Ni2Au2In3Sn (Pmm2)

The starting structure is that of Au4In3Sn (Pmm2), with 1/2 of the Au replaced by Ni in one ordered arrangement.

We optimised the atoms and lattice with plane-wave PBEsol in VASP, keeping the symmetry. For comparison we relaxed it with the machine-learned potential PET-OMat-S.

Computing times, on virtual CPUs of a shared Intel Xeon server
Method | k-points | One run
PBEsol (VASP) | 12×10×4 | 3 min on 6 CPUs
r2SCAN (VASP) | 12×10×4 | 6.2 min on 8 CPUs
PET-OMat-S | n/a | under 1 s on 1 CPU
One run is the wall time to compute the 8-atom cell from scratch, at fixed geometry with those k-points, plus any analysis of its bands, orbitals and charges, which differs between methods.

The properties listed below are for a state with no moment on Ni. The density of states is a broadened average over interpolated bands, and can be 20% or more from the value at the Fermi level itself.

The crystal is orthorhombic, Pmm2 (No. 25), with a = 3.405 Å, b = 4.091 Å, c = 10.428 Å. Its sites are Ni 1b (0, 1/2, 0.5702), 1a (0, 0, 0.4266); In 1b (0, 1/2, 0.8207), 1a (0, 0, 0.1756), 1c (1/2, 0, 0.6296); Sn 1d (1/2, 1/2, 0.3759); Au 1d (1/2, 1/2, 0.0913), 1c (1/2, 0, 0.9100).

At 0 K, PET-OMat-S finds it unstable, with imaginary vibration in a supercell of 32 atoms (down to 32i cm⁻¹).

Property | Method and value
Formation energy (eV/atom) | PBEsol gives −0.172, PET-OMat-S gives −0.150
Volume per atom (Å³) | PBEsol gives 18.16, PET-OMat-S gives 19.23
Density of states at E_F (states/eV per atom) | PBEsol gives 0.42

It has no band gap in PBEsol.